Relaxed structures: Zr2CN

The amount of Cl in Zr2CN was varied, by putting it in place of one C atom (site 2 of 4) in cells of 32 and 16 atoms. In each cell the atoms and the lattice relaxed.

Zr2CN (Pm), relaxed in r2SCAN (VASP):
{"group": "Pm", "cell": {"a": 5.514, "b": 3.246, "c": 11.243, "beta": 90.05}, "sites": [["C", "1a", 0.9996, 0, 0.9983], ["C", "1b", 0, 0.5, 0.2524], ["C", "1b", 0.0002, 0.5, 0.7478], ["C", "1b", 0.5003, 0.5, 0.2512], ["N", "1a", 0.0005, 0, 0.502], ["N", "1a", 0.4994, 0, 0.5025], ["N", "1a", 0.4998, 0, 0.9969], ["N", "1b", 0.5001, 0.5, 0.7479], ["Zr", "1a", 0.2465, 0, 0.667], ["Zr", "1a", 0.2497, 0, 0.1653], ["Zr", "1a", 0.7501, 0, 0.3364], ["Zr", "1a", 0.7536, 0, 0.8317], ["Zr", "1b", 0.2469, 0.5, 0.9148], ["Zr", "1b", 0.2492, 0.5, 0.42], ["Zr", "1b", 0.7515, 0.5, 0.5849], ["Zr", "1b", 0.7526, 0.5, 0.0809]]}

Zr2CN (Pm), relaxed in PBEsol (Quantum ESPRESSO):
{"group": "Pm", "cell": {"a": 5.448, "b": 3.223, "c": 11.165, "beta": 90.03}, "sites": [["C", "1a", 0.9996, 0, 0.9981], ["C", "1b", 0, 0.5, 0.7479], ["C", "1b", 0.5003, 0.5, 0.2513], ["C", "1b", 0.9998, 0.5, 0.2522], ["N", "1a", 0.0006, 0, 0.5022], ["N", "1a", 0.4995, 0, 0.5023], ["N", "1a", 0.4998, 0, 0.9973], ["N", "1b", 0.5001, 0.5, 0.7478], ["Zr", "1a", 0.2477, 0, 0.6669], ["Zr", "1a", 0.2498, 0, 0.1649], ["Zr", "1a", 0.7503, 0, 0.3369], ["Zr", "1a", 0.7523, 0, 0.8317], ["Zr", "1b", 0.2481, 0.5, 0.9148], ["Zr", "1b", 0.2495, 0.5, 0.4205], ["Zr", "1b", 0.7512, 0.5, 0.5845], ["Zr", "1b", 0.7515, 0.5, 0.0807]]}

Cl substituting for C (site 2 of 4) in Zr2CN (Pm), 12.5% Cl, relaxed in r2SCAN (VASP):
32
Lattice="-5.5897 -3.2629 0.001 5.5897 -3.2629 -0.001 -0.0022 3.2629 11.3021" pbc="T T T"
N -2.811 -3.269 0.009
N 2.779 -3.257 0.008
Zr -1.379 -1.631 0.94
Zr -1.371 -4.894 0.97
Zr -4.198 -3.262 1.901
Zr 1.392 -3.264 1.9
C -2.803 -1.631 2.838
C -0.004 -1.631 2.85
C 2.788 -1.631 2.84
C -0.003 -4.894 2.865
Zr -1.404 -3.26 3.761
Zr -1.404 -0.003 3.761
Zr -4.191 -1.631 4.728
Zr 1.379 -1.631 4.679
N -2.777 -3.25 5.63
N -2.777 -0.013 5.63
N 0.014 -3.275 5.69
N 0.014 0.012 5.69
Zr 4.074 -1.631 6.43
Zr -1.331 -1.631 6.601
Zr 1.554 -3.163 7.466
Zr 1.554 -0.1 7.466
C -0.004 -1.631 8.449
Cl -0.002 1.631 8.438
N -2.86 -1.631 8.462
N 2.854 -1.631 8.461
Zr -1.526 -0.098 9.489
Zr 4.064 0.098 9.488
Zr 1.316 -1.631 10.344
Zr 1.472 1.631 10.502
C -0.017 0.006 11.275
C 5.573 -0.006 11.274

Cl substituting for C (site 2 of 4) in Zr2CN (Pm), 12.5% Cl, relaxed in PBEsol (Quantum ESPRESSO):
32
Lattice="-5.5126 -3.2391 0.0003 5.5126 -3.2391 -0.0003 -0.0008 3.2391 11.2285" pbc="T T T"
N -2.767 -3.244 0.011
N 2.746 -3.234 0.01
Zr -1.364 -1.62 0.92
Zr -1.353 -4.859 0.952
Zr -4.136 -3.238 1.874
Zr 1.377 -3.241 1.873
C -0.002 -4.859 2.845
C -2.764 -1.62 2.821
C -0.003 -1.62 2.822
C 2.753 -1.62 2.822
Zr -1.382 -3.235 3.753
Zr -1.382 -0.005 3.753
Zr -4.136 -1.62 4.713
Zr 1.354 -1.62 4.667
N -2.746 -3.234 5.597
N -2.746 -0.005 5.597
N 0.012 -3.248 5.651
N 0.012 0.009 5.651
Zr 4.028 -1.62 6.401
Zr -1.327 -1.62 6.557
Zr 1.516 -3.147 7.424
Zr 1.516 -0.092 7.424
N -2.814 -1.62 8.402
C -0.003 -1.62 8.397
N 2.816 -1.62 8.396
Cl -0.003 1.62 8.395
Zr -1.497 -0.093 9.419
Zr 4.016 0.093 9.418
Zr 1.321 -1.62 10.273
Zr 1.456 1.62 10.422
C -0.012 0.004 11.2
C 5.501 -0.004 11.199

Cl substituting for C (site 2 of 4) in Zr2CN (Pm), 25% Cl, relaxed in r2SCAN (VASP):
16
Lattice="0 -3.2718 0 -5.6653 0 0.0147 0.031 0 -11.4393" pbc="T T T"
N -2.856 0 -11.366
Zr -1.378 -1.636 -10.412
Zr -4.242 0 -9.487
C -2.823 -1.636 -8.555
C 0.02 -1.636 -8.546
Zr -1.402 0 -7.657
Zr -4.231 -1.636 -6.722
N -2.766 0 -5.787
N -5.612 0 -5.629
Zr -1.45 -1.636 -4.967
Zr -3.909 0 -3.961
Cl -5.642 -1.636 -2.892
N -2.799 -1.636 -2.896
Zr -1.691 0 -1.697
Zr -4.246 -1.636 -0.774
C -0.048 0 -0.049

Cl substituting for C (site 2 of 4) in Zr2CN (Pm), 25% Cl, relaxed in PBEsol (Quantum ESPRESSO):
16
Lattice="0 -3.2441 0 -5.6027 0 0.0114 0.0244 0 -11.3205" pbc="T T T"
N -2.82 0 -11.248
Zr -1.373 -1.622 -10.316
Zr -4.197 0 -9.394
C -2.796 -1.622 -8.467
C 0.015 -1.622 -8.461
Zr -1.388 0 -7.572
Zr -4.193 -1.622 -6.639
N -2.75 0 -5.726
N -5.561 0 -5.588
Zr -1.439 -1.622 -4.899
Zr -3.894 0 -3.914
Cl -5.585 -1.622 -2.857
N -2.772 -1.622 -2.864
Zr -1.653 0 -1.702
Zr -4.182 -1.622 -0.784
C -0.037 0 -0.043
